Relaxed structures: WC

The outermost plane of C on both faces of a (11-20) film of WC was replaced by P or As. The film has 24 atoms in its cell. They relaxed, at the in-plane lattice that an earlier step gave it.

A (11-20) film of WC, about 9 Å thick, relaxed in PBE:
24
Lattice="5.9982 0 0 0 5.4108 0 0 0 20.8097" pbc="T T F"
C 5.914 0.832 6.362
C 2.915 4.578 6.362
W 3.971 0.767 6.791
W 0.972 4.644 6.791
C 2.807 1.955 7.999
C 5.806 3.456 7.999
W 0.805 1.678 8.054
W 3.804 3.733 8.054
W 3.881 0.947 9.565
W 0.881 4.464 9.565
C 5.865 0.807 9.683
C 2.866 4.604 9.683
C 2.866 1.898 11.127
C 5.865 3.513 11.127
W 0.881 1.759 11.245
W 3.881 3.652 11.245
C 5.806 0.751 12.811
W 3.804 1.027 12.755
W 0.805 4.383 12.755
C 2.807 4.66 12.811
W 0.972 1.938 14.019
W 3.971 3.472 14.019
C 2.915 1.873 14.448
C 5.914 3.538 14.448

A (11-20) film of WC, about 9 Å thick, with P for the outermost C, relaxed in PBE:
24
Lattice="5.9982 0 0 0 5.4108 0 0 0 21.0863" pbc="T T F"
P 5.148 1.736 6.208
P 2.149 3.675 6.208
W 3.288 0.319 6.991
W 0.289 5.092 6.991
W 0.943 2.108 8.076
W 3.942 3.302 8.076
C 2.907 1.39 8.599
C 5.906 4.021 8.599
W 4.524 0.387 9.54
W 1.525 5.024 9.54
C 0.435 1.4 9.957
C 3.434 4.011 9.957
C 3.434 1.305 11.13
C 0.435 4.105 11.13
W 1.525 2.318 11.546
W 4.524 3.093 11.546
C 5.906 1.315 12.488
C 2.907 4.095 12.488
W 3.942 0.597 13.011
W 0.943 4.814 13.011
W 0.289 2.386 14.095
W 3.288 3.025 14.095
P 2.149 0.97 14.878
P 5.148 4.441 14.878

A (11-20) film of WC, about 9 Å thick, with As for the outermost C, relaxed in PBE:
24
Lattice="5.9982 0 0 0 5.4108 0 0 0 21.0863" pbc="T T F"
As 5.158 1.811 6.005
As 2.159 3.6 6.005
W 3.273 0.323 6.976
W 0.273 5.088 6.976
W 0.949 2.058 8.09
W 3.948 3.353 8.09
C 2.914 1.417 8.583
C 5.914 3.994 8.583
W 4.516 0.413 9.535
W 1.517 4.998 9.535
C 0.434 1.37 9.971
C 3.434 4.041 9.971
C 3.434 1.335 11.115
C 0.434 4.076 11.115
W 1.517 2.292 11.551
W 4.516 3.118 11.551
C 5.914 1.289 12.504
C 2.914 4.122 12.504
W 3.948 0.648 12.997
W 0.949 4.763 12.997
W 0.273 2.383 14.11
W 3.273 3.028 14.11
As 2.159 0.894 15.082
As 5.158 4.516 15.082
